Relaxed structures: Mg4In3

Films of Mg4In3 with (0001) faces were cut to different thicknesses. Each has the bulk's composition, and bare surfaces. The in-plane lattice was held at the bulk's, and all atoms relaxed.

The (0001) surface of Mg4In3 (P63/m), 5.3 Å film, relaxed in r2SCAN:
14
Lattice="8.3676 0 0 -4.1838 7.2465 0 0 0 15.6451" pbc="T T F"
In 4.851 0.602 6.423
In 2.28 2.745 6.423
In 5.421 3.9 6.423
Mg -0.698 1.721 6.523
Mg 3.043 5.781 6.523
Mg -2.344 6.991 6.523
Mg 0 4.831 6.711
Mg 4.184 2.416 8.934
Mg 6.528 0.256 9.123
Mg 1.141 1.465 9.123
Mg 4.882 5.526 9.123
In -1.237 3.347 9.222
In 1.904 4.502 9.222
In -0.667 6.645 9.222

The (0001) surface of Mg4In3 (P63/m), 5.3 Å film, relaxed in PBEsol:
14
Lattice="8.3376 0 0 -4.1688 7.2206 0 0 0 15.6451" pbc="T T F"
In 4.827 0.624 6.469
Mg -0.667 1.715 6.504
In 2.296 2.728 6.469
In 5.383 3.868 6.469
Mg 3.017 5.786 6.504
Mg -2.35 6.94 6.504
Mg 0 4.814 6.64
Mg 4.169 2.407 9.005
Mg 6.519 0.28 9.142
Mg 1.152 1.435 9.142
Mg 4.836 5.505 9.142
In -1.214 3.352 9.176
In 1.873 4.493 9.176
In -0.658 6.596 9.176

The (0001) surface of Mg4In3 (P63/m), 7.9 Å film, relaxed in r2SCAN:
21
Lattice="8.3676 0 0 -4.1838 7.2465 0 0 0 18.2903" pbc="T T F"
In 4.808 0.603 6.455
Mg -0.701 1.71 6.547
In 2.302 2.781 6.455
In 5.442 3.863 6.455
Mg 3.053 5.785 6.547
Mg -2.353 6.998 6.547
Mg 0 4.831 6.639
Mg 6.527 0.252 9.145
Mg 1.139 1.468 9.145
Mg 4.184 2.416 9.145
In -1.233 3.345 9.145
In 1.904 4.507 9.145
Mg 4.886 5.526 9.145
In -0.671 6.642 9.145
Mg -0.701 1.71 11.743
Mg 0 4.831 11.651
Mg 3.053 5.785 11.743
Mg -2.353 6.998 11.743
In 4.808 0.603 11.835
In 2.302 2.781 11.835
In 5.442 3.863 11.835

The (0001) surface of Mg4In3 (P63/m), 7.9 Å film, relaxed in PBEsol:
21
Lattice="8.3376 0 0 -4.1688 7.2206 0 0 0 18.2903" pbc="T T F"
In 4.791 0.613 6.485
Mg -0.681 1.708 6.543
In 2.305 2.765 6.485
In 5.411 3.842 6.485
Mg 3.03 5.777 6.543
Mg -2.349 6.956 6.543
Mg 0 4.814 6.609
Mg 6.512 0.266 9.145
Mg 1.143 1.448 9.145
Mg 4.169 2.407 9.145
In -1.216 3.35 9.145
In 1.876 4.493 9.145
Mg 4.852 5.506 9.145
In -0.66 6.599 9.145
Mg -0.681 1.708 11.747
Mg 0 4.814 11.681
Mg 3.03 5.777 11.747
Mg -2.349 6.956 11.747
In 4.791 0.613 11.806
In 2.305 2.765 11.806
In 5.411 3.842 11.806

The (0001) surface of Mg4In3 (P63/m), 10.6 Å film, relaxed in r2SCAN:
28
Lattice="8.3676 0 0 -4.1838 7.2465 0 0 0 20.9354" pbc="T T F"
In 4.816 0.585 6.503
Mg -0.711 1.711 6.54
In 2.283 2.783 6.503
In 5.453 3.878 6.503
Mg 3.057 5.775 6.54
Mg -2.346 7.007 6.54
Mg 0 4.831 6.617
Mg 4.184 2.416 9.09
Mg 6.548 0.266 9.153
Mg 1.14 1.443 9.153
In -1.204 3.36 9.19
In 1.876 4.524 9.19
Mg 4.863 5.538 9.153
In -0.672 6.609 9.19
In 4.856 0.638 11.745
In 2.308 2.723 11.745
In 5.388 3.886 11.745
Mg -0.68 1.709 11.782
Mg 0 4.831 11.845
Mg 3.044 5.804 11.782
Mg -2.364 6.981 11.782
Mg 4.184 2.416 14.319
Mg 6.53 0.24 14.396
Mg 1.127 1.471 14.396
In -1.269 3.368 14.432
In 1.901 4.464 14.432
Mg 4.895 5.535 14.396
In -0.632 6.661 14.432

The (0001) surface of Mg4In3 (P63/m), 10.6 Å film, relaxed in PBEsol:
28
Lattice="8.3376 0 0 -4.1688 7.2206 0 0 0 20.9354" pbc="T T F"
In 4.794 0.604 6.535
Mg -0.686 1.71 6.539
In 2.295 2.767 6.535
In 5.418 3.85 6.535
Mg 3.031 5.771 6.539
Mg -2.344 6.96 6.539
Mg 0 4.814 6.605
Mg 4.169 2.407 9.119
Mg 6.529 0.278 9.155
Mg 1.145 1.427 9.155
In -1.191 3.355 9.189
In 1.859 4.512 9.189
Mg 4.832 5.516 9.155
In -0.668 6.574 9.189
In 4.837 0.646 11.746
In 2.31 2.709 11.746
In 5.359 3.866 11.746
Mg -0.663 1.705 11.781
Mg 0 4.814 11.816
Mg 3.024 5.794 11.781
Mg -2.361 6.943 11.781
Mg 4.169 2.407 14.33
Mg 6.513 0.261 14.397
Mg 1.138 1.449 14.397
In -1.249 3.371 14.4
In 1.874 4.454 14.4
Mg 4.855 5.51 14.397
In -0.625 6.617 14.4

The (0001) surface of Mg4In3 (P63/m), 13.2 Å film, relaxed in r2SCAN:
35
Lattice="8.3676 0 0 -4.1838 7.2465 0 0 0 23.5805" pbc="T T F"
In 4.819 0.559 6.48
Mg -0.72 1.711 6.504
In 2.258 2.794 6.48
In 5.474 3.894 6.48
Mg 3.062 5.767 6.504
Mg -2.342 7.014 6.504
Mg 0 4.831 6.646
Mg 6.534 0.253 9.146
Mg 1.136 1.461 9.146
Mg 4.184 2.416 9.061
Mg 4.881 5.532 9.146
In -1.237 3.351 9.21
In 1.9 4.5 9.21
In -0.663 6.642 9.21
In 4.867 0.636 11.79
Mg -0.668 1.697 11.79
In 2.301 2.714 11.79
In 5.383 3.897 11.79
Mg 0 4.831 11.79
Mg 3.048 5.819 11.79
Mg -2.38 6.977 11.79
Mg 6.534 0.253 14.434
Mg 1.136 1.461 14.434
In -1.237 3.351 14.371
In 1.9 4.5 14.371
Mg 4.881 5.532 14.434
In -0.663 6.642 14.371
Mg 4.184 2.416 14.519
Mg 0 4.831 16.935
In 4.819 0.559 17.101
Mg -0.72 1.711 17.076
In 2.258 2.794 17.101
In 5.474 3.894 17.101
Mg 3.062 5.767 17.076
Mg -2.342 7.014 17.076

The (0001) surface of Mg4In3 (P63/m), 13.2 Å film, relaxed in PBEsol:
35
Lattice="8.3376 0 0 -4.1688 7.2206 0 0 0 23.5805" pbc="T T F"
In 4.797 0.58 6.505
Mg -0.696 1.712 6.495
In 2.273 2.776 6.505
In 5.437 3.864 6.505
Mg 3.035 5.762 6.495
Mg -2.338 6.968 6.495
Mg 0 4.814 6.617
Mg 6.514 0.267 9.147
Mg 1.143 1.446 9.147
Mg 4.169 2.407 9.1
Mg 4.85 5.508 9.147
In -1.221 3.35 9.21
In 1.878 4.488 9.21
In -0.657 6.603 9.21
In 4.849 0.637 11.79
Mg -0.66 1.696 11.79
In 2.296 2.703 11.79
In 5.362 3.881 11.79
Mg 0 4.814 11.79
Mg 3.03 5.802 11.79
Mg -2.371 6.944 11.79
Mg 6.514 0.267 14.434
Mg 1.143 1.446 14.434
In -1.221 3.35 14.37
In 1.878 4.488 14.37
Mg 4.85 5.508 14.434
In -0.657 6.603 14.37
Mg 4.169 2.407 14.48
Mg 0 4.814 16.964
In 4.797 0.58 17.075
Mg -0.696 1.712 17.085
In 2.273 2.776 17.075
In 5.437 3.864 17.075
Mg 3.035 5.762 17.085
Mg -2.338 6.968 17.085
